Relaxed structures: LiYS2

One point defect at a time was put into LiYS2: Y interstitial; Cu interstitial. The perfect cell has 28 atoms. Its lattice was held, and the atoms relaxed.

A neutral Y interstitial in LiYS2 (R-3m), 28-atom cell, relaxed in PBEsol (VASP):
{"group": "R3", "cell": {"a": 10.218, "c": 18.207}, "sites": [["Li", "3a", 0, 0, 0.7466], ["Li", "9b", 0.0546, 0.2726, 0.7796], ["Li", "9b", 0.1395, 0.7036, 0.1083], ["S", "3a", 0, 0, 0.3629], ["S", "3a", 0, 0, 0.866], ["S", "9b", 0.0458, 0.2425, 0.5217], ["S", "9b", 0.0516, 0.2411, 0.0291], ["S", "9b", 0.1392, 0.7137, 0.8586], ["S", "9b", 0.1513, 0.7126, 0.3606], ["Y", "3a", 0, 0, 0.1112], ["Y", "3a", 0, 0, 0.5949], ["Y", "9b", 0.0461, 0.237, 0.2781], ["Y", "9b", 0.1409, 0.7167, 0.611]]}

A neutral Cu interstitial in LiYS2 (R-3m), 28-atom cell, relaxed in PBEsol (VASP):
{"group": "R3", "cell": {"a": 10.218, "c": 18.207}, "sites": [["Cu", "3a", 0, 0, 0.933], ["Li", "3a", 0, 0, 0.5663], ["Li", "9b", 0.0477, 0.2433, 0.235], ["Li", "9b", 0.1188, 0.7298, 0.5643], ["S", "3a", 0, 0, 0.3142], ["S", "3a", 0, 0, 0.8133], ["S", "9b", 0.045, 0.237, 0.4841], ["S", "9b", 0.0462, 0.2281, 0.984], ["S", "9b", 0.1361, 0.7143, 0.8223], ["S", "9b", 0.1472, 0.7174, 0.3155], ["Y", "3a", 0, 0, 0.0837], ["Y", "9b", 0.0504, 0.2416, 0.733], ["Y", "9b", 0.142, 0.7122, 0.0658]]}
